Relaxed structures: PtCoNi2Ge2Si2

In PtCoNi2Ge2Si2, every Co atom was replaced by Pd or Ir. Each began in the structure of PtCoNi2Ge2Si2, and the atoms and the lattice relaxed within its symmetry.

PtCoNi2Ge2Si2 (Pm), relaxed in rSCAN (VASP):
{"group": "Pm", "cell": {"a": 5.3, "b": 3.418, "c": 5.866, "beta": 90.62}, "sites": [["Co", "1a", 0.4998, 0, 0.3147], ["Ge", "1b", 0.3376, 0.5, 0.0784], ["Ge", "1b", 0.7984, 0.5, 0.431], ["Ni", "1b", 0.4893, 0.5, 0.6973], ["Ni", "1b", 0.9993, 0.5, 0.7981], ["Pt", "1a", 0.0006, 0, 0.1864], ["Si", "1a", 0.1964, 0, 0.5865], ["Si", "1a", 0.6785, 0, 0.9075]]}

PtNi2PdGe2Si2 (Pm), relaxed in PBEsol (VASP):
{"group": "Pm", "cell": {"a": 5.418, "b": 3.48, "c": 5.913, "beta": 90.12}, "sites": [["Ge", "1b", 0.3231, 0.5, 0.0643], ["Ge", "1b", 0.8232, 0.5, 0.4358], ["Ni", "1b", 0.4934, 0.5, 0.6983], ["Ni", "1b", 0.9935, 0.5, 0.8024], ["Pd", "1a", 0.4957, 0, 0.326], ["Pt", "1a", 0.9954, 0, 0.1759], ["Si", "1a", 0.1868, 0, 0.6076], ["Si", "1a", 0.6889, 0, 0.8898]]}

PtNi2PdGe2Si2 (Pm), relaxed in rSCAN (VASP):
{"group": "Pm", "cell": {"a": 5.442, "b": 3.483, "c": 5.96, "beta": 90.12}, "sites": [["Ge", "1b", 0.321, 0.5, 0.0625], ["Ge", "1b", 0.8221, 0.5, 0.437], ["Ni", "1b", 0.4964, 0.5, 0.7016], ["Ni", "1b", 0.996, 0.5, 0.7992], ["Pd", "1a", 0.4932, 0, 0.3253], ["Pt", "1a", 0.993, 0, 0.1768], ["Si", "1a", 0.1878, 0, 0.6061], ["Si", "1a", 0.6904, 0, 0.8916]]}

PtNi2IrGe2Si2 (Pm), relaxed in rSCAN (VASP):
{"group": "Pm", "cell": {"a": 5.444, "b": 3.445, "c": 5.977, "beta": 90.19}, "sites": [["Ge", "1b", 0.3259, 0.5, 0.0643], ["Ge", "1b", 0.8131, 0.5, 0.4375], ["Ir", "1a", 0.4956, 0, 0.3196], ["Ni", "1b", 0.0007, 0.5, 0.7945], ["Ni", "1b", 0.4967, 0.5, 0.703], ["Pt", "1a", 0.9957, 0, 0.1786], ["Si", "1a", 0.1916, 0, 0.5958], ["Si", "1a", 0.6807, 0, 0.9067]]}

PtNi2PdGe2Si2 (Pm), held on the lattice of PtCoNi2Ge2Si2, relaxed in PBEsol (VASP):
{"group": "Pm", "cell": {"a": 5.286, "b": 3.417, "c": 5.824, "beta": 90.6}, "sites": [["Ge", "1b", 0.3292, 0.5, 0.0628], ["Ge", "1b", 0.8264, 0.5, 0.4375], ["Ni", "1b", 0.4893, 0.5, 0.6942], ["Ni", "1b", 0.9903, 0.5, 0.8061], ["Pd", "1a", 0.4981, 0, 0.3274], ["Pt", "1a", 0.9979, 0, 0.1758], ["Si", "1a", 0.1837, 0, 0.6084], ["Si", "1a", 0.6851, 0, 0.8879]]}

PtNi2PdGe2Si2 (Pm), held on the lattice of PtCoNi2Ge2Si2, relaxed in rSCAN (VASP):
{"group": "Pm", "cell": {"a": 5.3, "b": 3.418, "c": 5.867, "beta": 90.62}, "sites": [["Ge", "1b", 0.3274, 0.5, 0.061], ["Ge", "1b", 0.8255, 0.5, 0.4387], ["Ni", "1b", 0.4918, 0.5, 0.6967], ["Ni", "1b", 0.9924, 0.5, 0.8036], ["Pd", "1a", 0.4961, 0, 0.3267], ["Pt", "1a", 0.9959, 0, 0.1766], ["Si", "1a", 0.1847, 0, 0.6072], ["Si", "1a", 0.6863, 0, 0.8895]]}
